Relaxed structures: MgCN2

In MgCN2, a fraction x of the C atoms was replaced by Ge. Every composition used one cell of 12 atoms with 3 of these sites, and the atoms and the lattice relaxed.

Mg3GeC2N6 (C2/m), relaxed in LDA (VASP):
{"group": "C2/m", "cell": {"a": 5.611, "b": 9.715, "c": 5.071, "beta": 102.82}, "sites": [["C", "4h", 0, 0.172, 0.5], ["Ge", "2d", 0, 0.5, 0.5], ["Mg", "2a", 0, 0, 0], ["Mg", "4g", 0, 0.3298, 0], ["N", "4i", 0.1442, 0.5, 0.8269], ["N", "8j", 0.1088, 0.1716, 0.7393]]}

Mg3Ge2CN6 (C2/m), unstable to distortion according to a learned potential, relaxed in LDA (VASP):
{"group": "C2/m", "cell": {"a": 5.494, "b": 9.91, "c": 5.165, "beta": 95.89}, "sites": [["C", "2c", 0, 0, 0.5], ["Ge", "4h", 0, 0.341, 0.5], ["Mg", "2b", 0, 0.5, 0], ["Mg", "4g", 0, 0.1719, 0], ["N", "4i", 0.1326, 0, 0.7078], ["N", "8j", 0.1569, 0.3357, 0.801]]}

MgGeN2 (R-3m), relaxed in LDA (VASP):
{"group": "R-3m", "cell": {"a": 2.953, "c": 14.811}, "sites": [["Ge", "3b", 0, 0, 0.5], ["Mg", "3a", 0, 0, 0], ["N", "6c", 0, 0, 0.2418]]}
